Relaxed structures: Si

Films of Si with (110) faces were cut to different thicknesses. Hydrogen caps every broken bond. The in-plane lattice was held at the bulk's, and all atoms relaxed.

The (110) surface of Si (Fd-3m), 11.5 Å film, hydrogen-capped, relaxed in PBEsol (GPAW):
16
Lattice="3.8469 0 0 0 5.4404 0 0 0 25.0096" pbc="T T F"
H 1.923 1.85 6.487
H 0 4.951 6.487
Si 1.923 2.73 7.715
Si 0 4.07 7.715
Si 0 0.001 9.624
Si 1.923 1.359 9.624
Si 1.923 2.721 11.544
Si 0 4.08 11.544
Si 0 0 13.465
Si 1.923 1.36 13.465
Si 1.923 2.721 15.385
Si 0 4.08 15.385
Si 0 0.01 17.294
Si 1.923 1.35 17.294
H 1.923 2.231 18.522
H 0 4.57 18.522

The (110) surface of Si (Fd-3m), 15.4 Å film, hydrogen-capped, relaxed in PBEsol (GPAW):
20
Lattice="3.8469 0 0 0 5.4404 0 0 0 28.8533" pbc="T T F"
H 1.923 1.85 6.486
H 0 4.951 6.486
Si 1.923 2.73 7.714
Si 0 4.07 7.714
Si 0 0.001 9.623
Si 1.923 1.36 9.623
Si 1.923 2.721 11.543
Si 0 4.08 11.543
Si 0 0 13.465
Si 1.923 1.36 13.465
Si 1.923 2.72 15.388
Si 0 4.08 15.388
Si 0 0 17.31
Si 1.923 1.36 17.31
Si 1.923 2.721 19.23
Si 0 4.08 19.23
Si 0 0.01 21.139
Si 1.923 1.35 21.139
H 1.923 2.231 22.367
H 0 4.57 22.367
